Computed properties of Re2AgZn (P4/mmm)

Re2AgZn was derived from Re2AgAl (P4/mmm; itself made from MnZn by substitution) by replacing Al by Zn.

r2SCAN: meta-GGA DFT (VASP), gave the structure
PBEsol: plane-wave DFT (Quantum ESPRESSO), relaxed for itself
PBE: plane-wave DFT (VASP), relaxed for itself

Computing times, on virtual CPUs of a shared server
Method | k-points | One run
r2SCAN (VASP) | 12×12×5 | not given
PBEsol (Quantum ESPRESSO) | 12×12×5 | 4.1 min on 2 CPUs
PBE (VASP) | 12×12×5 | not given
r2SCAN+rVV10 (VASP) | 12×12×5 | not given
One run is the wall time to compute the 4-atom cell from scratch, at fixed geometry with those k-points, plus any analysis of its bands, orbitals and charges, which differs between methods.

The cell's proportions changed by 44% as it relaxed. A machine-learned potential finds that this structure, once disturbed, distorts and gains at least 129 meV per atom. The density of states is a broadened average over interpolated bands, and can be 20% or more from the value at the Fermi level itself. The Fermi velocity is from interpolated bands, which at times puts it 10 to 20% too low.

{"space_group": "P4/mmm (No. 123)", "abc_angstrom": [2.611, 2.611, 8.815], "angles": [90, 90, 90], "sites": [["Zn", "1d", 0.5, 0.5, 0.5], ["Ag", "1c", 0.5, 0.5, 0], ["Re", "2g", 0, 0, 0.2622]]}

In r2SCAN it is unstable against its elements.

Method | Formation energy (eV/atom) | Volume per atom (Å³) | Density of states at E_F (states/eV per atom) | Mean Fermi velocity (10⁵ m/s)
r2SCAN | 0.569 | 15.02 | 0.72 | 5.5
PBEsol | 0.580 | 14.75 | 0.78 | 5.3
PBE | n/a | 15.33 | 0.81 | 5.2

It has no band gap in r2SCAN, and the states at the Fermi level are mainly Re d. The machine-learned potential PET-OMAD-S has no result, as it relaxes the parent to another structure.